Relaxed structures: Zr3In2Al

Films of Zr3In2Al with (110) faces were cut to different thicknesses. Each has the bulk's composition, and bare surfaces. The in-plane lattice was held at the bulk's, and all atoms relaxed.

The (110) surface of Zr3In2Al (P4/mmm), 4.4 Å film, relaxed in r2SCAN:
12
Lattice="13.0316 0 0 0 4.4014 0 0 0 15.1815" pbc="T T F"
In 2.203 0 6.467
In 10.829 0 6.467
Zr 0 2.201 6.504
Zr 4.42 2.201 6.507
Zr 8.611 2.201 6.507
Al 6.516 0 6.745
Al 6.516 2.201 8.436
Zr 0 0 8.678
Zr 4.42 0 8.674
Zr 8.611 0 8.674
In 2.203 2.201 8.715
In 10.829 2.201 8.715

The (110) surface of Zr3In2Al (P4/mmm), 4.4 Å film, relaxed in PBEsol:
12
Lattice="12.9203 0 0 0 4.3551 0 0 0 15.1815" pbc="T T F"
In 2.18 0 6.467
In 10.74 0 6.467
Zr 0 2.178 6.517
Zr 4.375 2.178 6.524
Zr 8.545 2.178 6.524
Al 6.46 0 6.731
Al 6.46 2.178 8.451
Zr 0 0 8.664
Zr 4.375 0 8.657
Zr 8.545 0 8.657
In 2.18 2.178 8.715
In 10.74 2.178 8.715

The (110) surface of Zr3In2Al (P4/mmm), 6.5 Å film, relaxed in r2SCAN:
18
Lattice="13.0316 0 0 0 4.4014 0 0 0 17.363" pbc="T T F"
In 2.234 0 6.379
In 10.797 0 6.379
Zr 0 2.201 6.518
Zr 4.502 2.201 6.514
Zr 8.529 2.201 6.514
Al 6.516 0 6.595
Zr 0 0 8.682
Zr 4.482 0 8.682
Zr 8.55 0 8.682
In 2.228 2.201 8.682
Al 6.516 2.201 8.682
In 10.804 2.201 8.682
Al 6.516 0 10.768
Zr 0 2.201 10.845
Zr 4.502 2.201 10.849
Zr 8.529 2.201 10.849
In 2.234 0 10.984
In 10.797 0 10.984

The (110) surface of Zr3In2Al (P4/mmm), 6.5 Å film, relaxed in PBEsol:
18
Lattice="12.9203 0 0 0 4.3551 0 0 0 17.363" pbc="T T F"
In 2.211 0 6.406
In 10.71 0 6.406
Al 6.46 0 6.609
Zr 0 2.178 6.559
Zr 4.448 2.178 6.557
Zr 8.472 2.178 6.557
Zr 0 0 8.682
Zr 4.436 0 8.682
Zr 8.484 0 8.682
In 2.21 2.178 8.682
Al 6.46 2.178 8.682
In 10.71 2.178 8.682
Al 6.46 0 10.754
Zr 0 2.178 10.804
Zr 4.448 2.178 10.806
Zr 8.472 2.178 10.806
In 2.211 0 10.957
In 10.71 0 10.957

The (110) surface of Zr3In2Al (P4/mmm), 8.7 Å film, relaxed in r2SCAN:
24
Lattice="13.0316 0 0 0 4.4014 0 0 0 19.5446" pbc="T T F"
In 2.241 0 6.37
In 10.79 0 6.37
Zr 0 2.201 6.483
Zr 4.511 2.201 6.519
Zr 8.521 2.201 6.519
Al 6.516 0 6.601
In 2.218 2.201 8.61
Al 6.516 2.201 8.634
In 10.813 2.201 8.61
Zr 0 0 8.673
Zr 4.487 0 8.705
Zr 8.545 0 8.705
Zr 4.487 2.201 10.84
Zr 8.545 2.201 10.84
In 2.218 0 10.934
Al 6.516 0 10.91
In 10.813 0 10.934
Zr 0 2.201 10.871
Al 6.516 2.201 12.944
Zr 4.511 0 13.025
Zr 8.521 0 13.025
Zr 0 0 13.061
In 2.241 2.201 13.174
In 10.79 2.201 13.174

The (110) surface of Zr3In2Al (P4/mmm), 8.7 Å film, relaxed in PBEsol:
24
Lattice="12.9203 0 0 0 4.3551 0 0 0 19.5446" pbc="T T F"
In 2.218 0 6.404
In 10.702 0 6.404
Zr 0 2.178 6.528
Al 6.46 0 6.62
Zr 4.457 2.178 6.561
Zr 8.463 2.178 6.561
In 2.199 2.178 8.628
Al 6.46 2.178 8.646
In 10.721 2.178 8.628
Zr 0 0 8.687
Zr 4.441 0 8.717
Zr 8.479 0 8.717
Zr 4.441 2.178 10.828
Zr 8.479 2.178 10.828
In 2.199 0 10.916
Al 6.46 0 10.899
In 10.721 0 10.916
Zr 0 2.178 10.858
Al 6.46 2.178 12.924
Zr 0 0 13.016
Zr 4.457 0 12.984
Zr 8.463 0 12.984
In 2.218 2.178 13.141
In 10.702 2.178 13.141
